Relaxed structures: Ba3ScRu2O9

In Ba3ScRu2O9, one Ba atom in 6 (site 1 of 2) was replaced by K, Ca or La. All runs used one cell of 30 atoms, in which the atoms and the lattice relaxed.

Ba3ScRu2O9 (P-3m1), spin-polarized, relaxed in PBEsol:
{"group": "P-3m1", "cell": {"a": 5.671, "c": 6.95}, "sites": [["Ba", "1a", 0, 0, 0], ["Ba", "2d", "1/3", "2/3", 0.3328], ["O", "3e", 0, 0.5, 0], ["O", "6i", 0.1725, 0.3449, 0.6739], ["Ru", "2d", "1/3", "2/3", 0.8368], ["Sc", "1b", 0, 0, 0.5]]}

K substituting for Ba (site 1 of 2) in Ba3ScRu2O9 (P-3m1), 1 in 6, spin-polarized, relaxed in PBEsol:
{"group": "P-3m1", "cell": {"a": 5.656, "c": 13.827}, "sites": [["Ba", "1a", 0, 0, 0], ["Ba", "2d", "1/3", "2/3", 0.168], ["Ba", "2d", "1/3", "2/3", 0.6634], ["K", "1b", 0, 0, 0.5], ["O", "3e", 0, 0.5, 0], ["O", "3f", 0, 0.5, 0.5], ["O", "6i", 0.1725, 0.345, 0.8365], ["O", "6i", 0.175, 0.35, 0.3368], ["Ru", "2d", "1/3", "2/3", 0.4206], ["Ru", "2d", "1/3", "2/3", 0.9177], ["Sc", "2c", 0, 0, 0.2545]]}

Ca substituting for Ba (site 1 of 2) in Ba3ScRu2O9 (P-3m1), 1 in 6, spin-polarized, relaxed in PBEsol:
{"group": "P321", "cell": {"a": 5.649, "c": 13.819}, "sites": [["Ba", "1a", 0, 0, 0], ["Ba", "2d", "1/3", "2/3", 0.1676], ["Ba", "2d", "1/3", "2/3", 0.6641], ["Ca", "1b", 0, 0, 0.5], ["O", "3e", 0, 0.5042, 0], ["O", "3f", 0, 0.4493, 0.5], ["O", "6g", 0.149, 0.8092, 0.3413], ["O", "6g", 0.1672, 0.3445, 0.8358], ["Ru", "2d", "1/3", "2/3", 0.4203], ["Ru", "2d", "1/3", "2/3", 0.9176], ["Sc", "2c", 0, 0, 0.2531]]}

La substituting for Ba (site 1 of 2) in Ba3ScRu2O9 (P-3m1), 1 in 6, spin-polarized, relaxed in PBEsol:
30
Lattice="5.6641 0 0 -2.832 4.9053 0 0 0.0001 13.8442" pbc="T T T"
O 2.851 0 0
Ba 5.658 0 -0.001
O 1.397 2.431 -0.001
O 4.229 2.474 -0.001
Ru 2.826 1.635 1.133
O 1.472 0.82 2.273
O 4.209 0.871 2.273
O 2.796 3.215 2.273
Ba -0.006 3.27 2.303
Sc 5.658 0 3.466
Ba 2.826 1.635 4.614
O 0.117 1.635 4.745
O -1.484 3.98 4.745
O 1.348 4.194 4.745
Ru -0.006 3.27 5.806
O 2.52 0 6.921
La 5.658 0 6.922
O 4.395 2.188 6.922
O 1.563 2.718 6.922
Ru 2.826 1.635 8.037
O 4.18 0.711 9.098
O 1.348 0.925 9.098
O 2.949 3.27 9.099
Ba -0.006 3.27 9.229
Sc 5.658 0 10.377
Ba 2.826 1.635 11.54
O -0.036 1.69 11.57
O 1.377 4.035 11.57
O -1.36 4.086 11.57
Ru -0.006 3.27 12.71
